Relaxed structures: Hf4CN

In Hf4CN, every Hf atom was replaced by Zr or Nb. Each began in the structure of Hf4CN, and the atoms and the lattice relaxed within its symmetry.

Hf4CN (Cmmm), relaxed in AM05 (VASP):
{"group": "Cmmm", "cell": {"a": 7.515, "b": 7.533, "c": 3.27}, "sites": [["C", "2a", 0, 0, 0], ["Hf", "4g", 0.2028, 0.5, 0], ["Hf", "4j", 0, 0.2046, 0.5], ["N", "2c", 0, 0.5, 0.5]]}

Hf4CN (Cmmm), relaxed in r2SCAN+D3(BJ)-ATM (our DFT code):
{"group": "Cmmm", "cell": {"a": 7.559, "b": 7.573, "c": 3.294}, "sites": [["C", "2a", 0, 0, 0], ["Hf", "4g", 0.2031, 0.5, 0], ["Hf", "4j", 0, 0.2044, 0.5], ["N", "2c", 0, 0.5, 0.5]]}

Hf4CN (Cmmm), relaxed in MS1 (VASP):
{"group": "Cmmm", "cell": {"a": 7.548, "b": 7.561, "c": 3.284}, "sites": [["C", "2a", 0, 0, 0], ["Hf", "4g", 0.2032, 0.5, 0], ["Hf", "4j", 0, 0.2046, 0.5], ["N", "2c", 0, 0.5, 0.5]]}

Hf4CN (Cmmm), relaxed in HSE06 (our DFT code):
{"group": "Cmmm", "cell": {"a": 7.585, "b": 7.595, "c": 3.3}, "sites": [["C", "2a", 0, 0, 0], ["Hf", "4g", 0.2031, 0.5, 0], ["Hf", "4j", 0, 0.2039, 0.5], ["N", "2c", 0, 0.5, 0.5]]}

Zr4CN (Cmmm), relaxed in AM05 (VASP):
{"group": "Cmmm", "cell": {"a": 7.632, "b": 7.655, "c": 3.321}, "sites": [["C", "2a", 0, 0, 0], ["N", "2c", 0, 0.5, 0.5], ["Zr", "4g", 0.202, 0.5, 0], ["Zr", "4j", 0, 0.2047, 0.5]]}

Zr4CN (Cmmm), relaxed in r2SCAN+D3(BJ)-ATM (our DFT code):
{"group": "Cmmm", "cell": {"a": 7.681, "b": 7.703, "c": 3.349}, "sites": [["C", "2a", 0, 0, 0], ["N", "2c", 0, 0.5, 0.5], ["Zr", "4g", 0.2018, 0.5, 0], ["Zr", "4j", 0, 0.2043, 0.5]]}

Zr4CN (Cmmm), relaxed in MS1 (VASP):
{"group": "Cmmm", "cell": {"a": 7.701, "b": 7.72, "c": 3.354}, "sites": [["C", "2a", 0, 0, 0], ["N", "2c", 0, 0.5, 0.5], ["Zr", "4g", 0.2021, 0.5, 0], ["Zr", "4j", 0, 0.2043, 0.5]]}

Zr4CN (Cmmm), relaxed in HSE06 (our DFT code):
{"group": "Cmmm", "cell": {"a": 7.672, "b": 7.701, "c": 3.34}, "sites": [["C", "2a", 0, 0, 0], ["N", "2c", 0, 0.5, 0.5], ["Zr", "4g", 0.2013, 0.5, 0], ["Zr", "4j", 0, 0.2036, 0.5]]}

Nb4CN (Cmmm), unstable to distortion according to a learned potential, relaxed in PBEsol (our DFT code):
{"group": "Cmmm", "cell": {"a": 7.2, "b": 7.285, "c": 3.132}, "sites": [["C", "2a", 0, 0, 0], ["N", "2c", 0, 0.5, 0.5], ["Nb", "4g", 0.2053, 0.5, 0], ["Nb", "4j", 0, 0.2075, 0.5]]}

Nb4CN (Cmmm), unstable to distortion according to a learned potential, relaxed in AM05 (VASP):
{"group": "Cmmm", "cell": {"a": 7.225, "b": 7.307, "c": 3.142}, "sites": [["C", "2a", 0, 0, 0], ["N", "2c", 0, 0.5, 0.5], ["Nb", "4g", 0.2055, 0.5, 0], ["Nb", "4j", 0, 0.2072, 0.5]]}

Nb4CN (Cmmm), unstable to distortion according to a learned potential, relaxed in r2SCAN+D3(BJ)-ATM (our DFT code):
{"group": "Cmmm", "cell": {"a": 7.224, "b": 7.31, "c": 3.151}, "sites": [["C", "2a", 0, 0, 0], ["N", "2c", 0, 0.5, 0.5], ["Nb", "4g", 0.2063, 0.5, 0], ["Nb", "4j", 0, 0.208, 0.5]]}

Nb4CN (Cmmm), unstable to distortion according to a learned potential, relaxed in MS1 (VASP):
{"group": "Cmmm", "cell": {"a": 7.227, "b": 7.313, "c": 3.149}, "sites": [["C", "2a", 0, 0, 0], ["N", "2c", 0, 0.5, 0.5], ["Nb", "4g", 0.2064, 0.5, 0], ["Nb", "4j", 0, 0.2079, 0.5]]}

Nb4CN (Cmmm), unstable to distortion according to a learned potential, relaxed in HSE06 (our DFT code):
{"group": "Cmmm", "cell": {"a": 7.181, "b": 7.294, "c": 3.142}, "sites": [["C", "2a", 0, 0, 0], ["N", "2c", 0, 0.5, 0.5], ["Nb", "4g", 0.2061, 0.5, 0], ["Nb", "4j", 0, 0.208, 0.5]]}

Nb4CN (Cmmm), held on the lattice of Hf4CN, relaxed in r2SCAN (our DFT code):
{"group": "Cmmm", "cell": {"a": 7.576, "b": 7.589, "c": 3.3}, "sites": [["C", "2a", 0, 0, 0], ["N", "2c", 0, 0.5, 0.5], ["Nb", "4g", 0.2054, 0.5, 0], ["Nb", "4j", 0, 0.206, 0.5]]}

Nb4CN (Cmmm), held on the lattice of Hf4CN, relaxed in PBEsol (our DFT code):
{"group": "Cmmm", "cell": {"a": 7.53, "b": 7.546, "c": 3.277}, "sites": [["C", "2a", 0, 0, 0], ["N", "2c", 0, 0.5, 0.5], ["Nb", "4g", 0.2037, 0.5, 0], ["Nb", "4j", 0, 0.205, 0.5]]}

Nb4CN (Cmmm), held on the lattice of Hf4CN, relaxed in AM05 (VASP):
{"group": "Cmmm", "cell": {"a": 7.515, "b": 7.533, "c": 3.27}, "sites": [["C", "2a", 0, 0, 0], ["N", "2c", 0, 0.5, 0.5], ["Nb", "4g", 0.2042, 0.5, 0], ["Nb", "4j", 0, 0.205, 0.5]]}

Nb4CN (Cmmm), held on the lattice of Hf4CN, relaxed in r2SCAN+D3(BJ)-ATM (our DFT code):
{"group": "Cmmm", "cell": {"a": 7.559, "b": 7.573, "c": 3.293}, "sites": [["C", "2a", 0, 0, 0], ["N", "2c", 0, 0.5, 0.5], ["Nb", "4g", 0.2053, 0.5, 0], ["Nb", "4j", 0, 0.206, 0.5]]}

Nb4CN (Cmmm), held on the lattice of Hf4CN, relaxed in MS1 (VASP):
{"group": "Cmmm", "cell": {"a": 7.549, "b": 7.561, "c": 3.283}, "sites": [["C", "2a", 0, 0, 0], ["N", "2c", 0, 0.5, 0.5], ["Nb", "4g", 0.2059, 0.5, 0], ["Nb", "4j", 0, 0.2062, 0.5]]}

Nb4CN (Cmmm), held on the lattice of Hf4CN, relaxed in HSE06 (our DFT code):
{"group": "Cmmm", "cell": {"a": 7.585, "b": 7.595, "c": 3.3}, "sites": [["C", "2a", 0, 0, 0], ["N", "2c", 0, 0.5, 0.5], ["Nb", "4g", 0.2033, 0.5, 0], ["Nb", "4j", 0, 0.2046, 0.5]]}
